Relaxed structures: GeAs2Te4

The amount of Fe in GeAs2Te4 was varied, by putting it in place of one Ge atom in cells of 49 and 28 atoms. In each cell the atoms and the lattice relaxed.

Fe substituting for Ge in GeAs2Te4 (R-3m), 14.3% Fe, spin-polarized, relaxed in r2SCAN+rVV10:
{"group": "R-3", "cell": {"a": 10.81, "c": 40.127}, "sites": [["As", "6c", 0, 0, 0.4224], ["As", "18f", 0.0486, 0.2338, 0.2444], ["As", "18f", 0.0527, 0.2397, 0.0897], ["Fe", "3a", 0, 0, 0], ["Ge", "18f", 0.0489, 0.2422, 0.6654], ["Te", "6c", 0, 0, 0.1285], ["Te", "6c", 0, 0, 0.2892], ["Te", "18f", 0.0446, 0.2296, 0.9587], ["Te", "18f", 0.0466, 0.2374, 0.7945], ["Te", "18f", 0.048, 0.2383, 0.3767], ["Te", "18f", 0.0491, 0.2393, 0.5387]]}

Fe substituting for Ge in GeAs2Te4 (R-3m), 14.3% Fe, spin-polarized, relaxed in rVV10:
{"group": "R-3", "cell": {"a": 11.097, "c": 40.156}, "sites": [["As", "6c", 0, 0, 0.4247], ["As", "18f", 0.0471, 0.8149, 0.2427], ["As", "18f", 0.0539, 0.8125, 0.0926], ["Fe", "3a", 0, 0, 0], ["Ge", "18f", 0.0496, 0.8053, 0.6649], ["Te", "6c", 0, 0, 0.1315], ["Te", "6c", 0, 0, 0.2873], ["Te", "18f", 0.043, 0.8173, 0.9584], ["Te", "18f", 0.0462, 0.8091, 0.7971], ["Te", "18f", 0.0485, 0.8099, 0.3779], ["Te", "18f", 0.049, 0.81, 0.5359]]}

Fe substituting for Ge in GeAs2Te4 (R-3m), 25% Fe, spin-polarized, relaxed in r2SCAN+rVV10:
{"group": "R-3m", "cell": {"a": 8.147, "c": 40.006}, "sites": [["As", "6c", 0, 0, 0.4228], ["As", "18h", 0.002, 0.501, 0.5782], ["Fe", "3a", 0, 0, 0], ["Ge", "9e", 0, 0.5, 0], ["Te", "6c", 0, 0, 0.1282], ["Te", "6c", 0, 0, 0.2902], ["Te", "18h", 0.0018, 0.5009, 0.1276], ["Te", "18h", 0.0116, 0.5058, 0.7079]]}

Fe substituting for Ge in GeAs2Te4 (R-3m), 25% Fe, spin-polarized, relaxed in rVV10:
{"group": "R-3m", "cell": {"a": 8.365, "c": 39.855}, "sites": [["As", "6c", 0, 0, 0.4243], ["As", "18h", 0.0018, 0.5009, 0.5756], ["Fe", "3a", 0, 0, 0], ["Ge", "9e", 0, 0.5, 0], ["Te", "6c", 0, 0, 0.1316], ["Te", "6c", 0, 0, 0.2888], ["Te", "18h", 0.0029, 0.5015, 0.1304], ["Te", "18h", 0.0165, 0.5082, 0.7085]]}
